Relaxed structures: HfTiVSe6

Sheets with different numbers of layers were taken from layered HfTiVSe6, stacked as in the bulk. Each sheet stands free in vacuum, and its atoms and in-plane lattice relaxed.

HfTiVSe6 (Cm), spin-polarized, relaxed in rVV10:
{"group": "Cm", "cell": {"a": 13.759, "b": 3.611, "c": 8.772, "beta": 107.41}, "sites": [["Hf", "2a", 0.1648, 0.5, 0.3309], ["Se", "2a", 0.0183, 0, 0.299], ["Se", "2a", 0.1344, 0.5, 0.0151], ["Se", "2a", 0.197, 0.5, 0.6498], ["Se", "2a", 0.313, 0, 0.3658], ["Se", "2a", 0.3627, 0, 0.9755], ["Se", "2a", 0.4744, 0.5, 0.6949], ["Ti", "2a", 0.3376, 0, 0.6764], ["V", "2a", 0.4978, 0.5, 0.9926]]}

A sheet of HfTiVSe6 (Cm), 1 layer, spin-polarized, relaxed in r2SCAN+D3(BJ):
9
Lattice="9.4275 -0.0059 0 -0.6746 3.5079 0 0 0 16.2062" pbc="T T F"
Se 4.112 0.791 6.513
Se 0.566 1.928 6.559
Se 6.734 3.114 6.567
Ti 6.137 1.18 8.107
Hf 2.66 2.33 8.099
V 8.705 3.493 8.082
Se 8.111 1.56 9.601
Se 4.799 2.742 9.644
Se 1.941 0.373 9.695

A sheet of HfTiVSe6 (Cm), 1 layer, spin-polarized, relaxed in rVV10:
9
Lattice="9.5235 -0.0009 0 -0.6796 3.534 0 0 0 16.2062" pbc="T T F"
Se 4.158 0.8 6.48
Se 0.564 1.941 6.531
Se 6.815 3.143 6.543
Ti 6.207 1.194 8.114
Hf 2.696 2.351 8.095
V 8.79 3.523 8.079
Se 8.202 1.577 9.633
Se 1.942 0.373 9.716
Se 4.845 2.764 9.676

A sheet of HfTiVSe6 (Cm), 2 layers, spin-polarized, relaxed in r2SCAN+D3(BJ):
18
Lattice="9.4277 -0.0045 0 -0.6741 3.5054 0 0 0 22.3384" pbc="T T F"
Se 4.124 0.793 6.485
Se 0.547 1.923 6.549
Se 6.737 3.113 6.571
Ti 6.135 1.18 8.108
Hf 2.656 2.328 8.056
V 8.704 3.491 8.098
Se 8.107 1.559 9.607
Se 4.781 2.737 9.626
Se 1.954 0.376 9.661
Se 4.053 0.779 12.694
Se 0.742 1.96 12.683
Se 6.661 3.098 12.707
V 6.022 1.158 14.198
Ti 2.782 2.353 14.231
Hf 8.739 3.498 14.28
Se 4.758 2.732 15.726
Se 2.137 0.411 15.79
Se 7.997 1.538 15.855

A sheet of HfTiVSe6 (Cm), 2 layers, spin-polarized, relaxed in rVV10:
18
Lattice="9.5351 -0.0005 0 -0.6803 3.5375 0 0 0 22.3384" pbc="T T F"
Se 4.177 0.803 6.442
Se 0.538 1.938 6.522
Se 6.831 3.148 6.547
Hf 2.691 2.352 8.036
Ti 6.213 1.195 8.106
V 8.804 3.527 8.109
Se 8.202 1.577 9.642
Se 4.829 2.763 9.648
Se 1.967 0.378 9.676
Se 4.106 0.79 12.667
Se 0.753 1.979 12.664
Se 6.739 3.13 12.68
V 6.079 1.169 14.18
Ti 2.821 2.377 14.243
Hf 8.848 3.536 14.297
Se 2.164 0.416 15.83
Se 4.824 2.762 15.754
Se 8.064 1.551 15.882
